Relaxed structures: Pt3NiCuAl3

In Pt3NiCuAl3, one Ni atom in 4 was replaced by Li or Pd. All runs used one cell of 32 atoms, in which the atoms and the lattice relaxed.

Pt3NiCuAl3 (R3), relaxed in vdW-DF3-opt1 (Quantum ESPRESSO):
{"group": "R3", "cell": {"a": 6.753, "c": 8.39}, "sites": [["Al", "9b", 0.0919, 0.3794, 0.5494], ["Cu", "3a", 0, 0, 0.3544], ["Ni", "3a", 0, 0, 0.6584], ["Pt", "9b", 0.0194, 0.7557, 0.113]]}

Pt3NiCuAl3 (R3), relaxed in HSE06 (our DFT code):
{"group": "R3", "cell": {"a": 6.748, "c": 8.428}, "sites": [["Al", "9b", 0.0915, 0.3788, 0.5505], ["Cu", "3a", 0, 0, 0.3527], ["Ni", "3a", 0, 0, 0.6579], ["Pt", "9b", 0.0171, 0.7538, 0.1126]]}

Li substituting for Ni in Pt3NiCuAl3 (R3), 1 in 4, relaxed in r2SCAN (our DFT code):
{"group": "R3", "cell": {"a": 13.562, "c": 8.406}, "sites": [["Al", "9b", 0.0426, 0.3509, 0.4464], ["Al", "9b", 0.0508, 0.8509, 0.4543], ["Al", "9b", 0.1461, 0.6899, 0.4479], ["Al", "9b", 0.1512, 0.1281, 0.1051], ["Cu", "3a", 0, 0, 0.6575], ["Cu", "9b", 0.1661, 0.3371, 0.9837], ["Li", "3a", 0, 0, 0.3474], ["Ni", "9b", 0.0023, 0.4982, 0.3439], ["Pt", "9b", 0.0107, 0.1376, 0.8868], ["Pt", "9b", 0.011, 0.6357, 0.8902], ["Pt", "9b", 0.0347, 0.2044, 0.2195], ["Pt", "9b", 0.1807, 0.4703, 0.2206]]}

Li substituting for Ni in Pt3NiCuAl3 (R3), 1 in 4, relaxed in PBEsol (our DFT code):
{"group": "R3", "cell": {"a": 13.518, "c": 8.385}, "sites": [["Al", "9b", 0.0431, 0.3519, 0.4472], ["Al", "9b", 0.0506, 0.8518, 0.4545], ["Al", "9b", 0.1453, 0.69, 0.4488], ["Al", "9b", 0.1499, 0.1265, 0.1068], ["Cu", "3a", 0, 0, 0.6549], ["Cu", "9b", 0.1663, 0.3366, 0.9825], ["Li", "3a", 0, 0, 0.348], ["Ni", "9b", 0.0019, 0.4984, 0.3434], ["Pt", "9b", 0.0109, 0.1362, 0.8863], ["Pt", "9b", 0.0111, 0.6344, 0.8896], ["Pt", "9b", 0.0354, 0.2063, 0.2194], ["Pt", "9b", 0.1802, 0.4689, 0.2205]]}

Li substituting for Ni in Pt3NiCuAl3 (R3), 1 in 4, relaxed in vdW-DF3-opt1 (Quantum ESPRESSO):
{"group": "R3", "cell": {"a": 13.534, "c": 8.422}, "sites": [["Al", "9b", 0.0428, 0.3521, 0.4473], ["Al", "9b", 0.0505, 0.8517, 0.4551], ["Al", "9b", 0.1451, 0.6896, 0.4487], ["Al", "9b", 0.1504, 0.1265, 0.1066], ["Cu", "3a", 0, 0, 0.6546], ["Cu", "9b", 0.1658, 0.3365, 0.9821], ["Li", "3a", 0, 0, 0.3476], ["Ni", "9b", 0.002, 0.4983, 0.3426], ["Pt", "9b", 0.0107, 0.1361, 0.8863], ["Pt", "9b", 0.0112, 0.6347, 0.8901], ["Pt", "9b", 0.0358, 0.2057, 0.2202], ["Pt", "9b", 0.1804, 0.4689, 0.2203]]}

Li substituting for Ni in Pt3NiCuAl3 (R3), 1 in 4, relaxed in HSE06 (our DFT code):
{"group": "R3", "cell": {"a": 13.535, "c": 8.447}, "sites": [["Al", "9b", 0.0429, 0.3525, 0.4468], ["Al", "9b", 0.0509, 0.8513, 0.4543], ["Al", "9b", 0.1451, 0.6887, 0.4472], ["Al", "9b", 0.1513, 0.1275, 0.1056], ["Cu", "3a", 0, 0, 0.6547], ["Cu", "9b", 0.1656, 0.3362, 0.9837], ["Li", "3a", 0, 0, 0.3456], ["Ni", "9b", 0.002, 0.4982, 0.343], ["Pt", "9b", 0.0091, 0.1353, 0.8873], ["Pt", "9b", 0.0101, 0.6346, 0.8904], ["Pt", "9b", 0.0359, 0.2048, 0.2206], ["Pt", "9b", 0.1789, 0.4685, 0.2211]]}

Pd substituting for Ni in Pt3NiCuAl3 (R3), 1 in 4, relaxed in r2SCAN (our DFT code):
{"group": "R3", "cell": {"a": 13.542, "c": 8.433}, "sites": [["Al", "9b", 0.0468, 0.3541, 0.4485], ["Al", "9b", 0.0504, 0.8543, 0.4503], ["Al", "9b", 0.1447, 0.6897, 0.4504], ["Al", "9b", 0.1458, 0.1231, 0.1139], ["Cu", "3a", 0, 0, 0.6583], ["Cu", "9b", 0.1677, 0.8314, 0.9794], ["Ni", "9b", 0.0008, 0.4993, 0.3432], ["Pd", "3a", 0, 0, 0.3447], ["Pt", "9b", 0.0095, 0.6322, 0.8873], ["Pt", "9b", 0.0103, 0.1348, 0.8888], ["Pt", "9b", 0.0352, 0.214, 0.2157], ["Pt", "9b", 0.1781, 0.4666, 0.2216]]}

Pd substituting for Ni in Pt3NiCuAl3 (R3), 1 in 4, relaxed in PBEsol (our DFT code):
{"group": "R3", "cell": {"a": 13.507, "c": 8.405}, "sites": [["Al", "9b", 0.0469, 0.3546, 0.4489], ["Al", "9b", 0.0503, 0.8545, 0.4508], ["Al", "9b", 0.1443, 0.6895, 0.4506], ["Al", "9b", 0.1456, 0.1226, 0.1147], ["Cu", "3a", 0, 0, 0.6574], ["Cu", "9b", 0.1677, 0.8316, 0.9788], ["Ni", "9b", 0.0006, 0.4993, 0.3427], ["Pd", "3a", 0, 0, 0.3445], ["Pt", "9b", 0.0097, 0.6317, 0.8871], ["Pt", "9b", 0.0103, 0.1339, 0.8887], ["Pt", "9b", 0.0359, 0.2146, 0.2159], ["Pt", "9b", 0.1781, 0.466, 0.2212]]}

Pd substituting for Ni in Pt3NiCuAl3 (R3), 1 in 4, relaxed in vdW-DF3-opt1 (Quantum ESPRESSO):
{"group": "R3", "cell": {"a": 13.529, "c": 8.435}, "sites": [["Al", "9b", 0.0468, 0.3548, 0.4489], ["Al", "9b", 0.0503, 0.8546, 0.4509], ["Al", "9b", 0.1441, 0.6889, 0.4506], ["Al", "9b", 0.1463, 0.1229, 0.1148], ["Cu", "3a", 0, 0, 0.6577], ["Cu", "9b", 0.1678, 0.8315, 0.9784], ["Ni", "9b", 0.0007, 0.4992, 0.3418], ["Pd", "3a", 0, 0, 0.3438], ["Pt", "9b", 0.0095, 0.6317, 0.8875], ["Pt", "9b", 0.0101, 0.134, 0.8892], ["Pt", "9b", 0.036, 0.2147, 0.216], ["Pt", "9b", 0.1781, 0.4662, 0.2215]]}

Pd substituting for Ni in Pt3NiCuAl3 (R3), 1 in 4, relaxed in HSE06 (our DFT code):
{"group": "R3", "cell": {"a": 13.52, "c": 8.472}, "sites": [["Al", "9b", 0.0465, 0.3552, 0.4482], ["Al", "9b", 0.0503, 0.8546, 0.45], ["Al", "9b", 0.144, 0.6886, 0.4495], ["Al", "9b", 0.1467, 0.1231, 0.114], ["Cu", "3a", 0, 0, 0.6578], ["Cu", "9b", 0.1678, 0.8317, 0.9797], ["Ni", "9b", 0.0006, 0.4993, 0.3421], ["Pd", "3a", 0, 0, 0.3448], ["Pt", "9b", 0.0083, 0.6315, 0.8877], ["Pt", "9b", 0.0088, 0.1333, 0.8895], ["Pt", "9b", 0.0365, 0.2139, 0.2165], ["Pt", "9b", 0.1766, 0.4657, 0.2219]]}
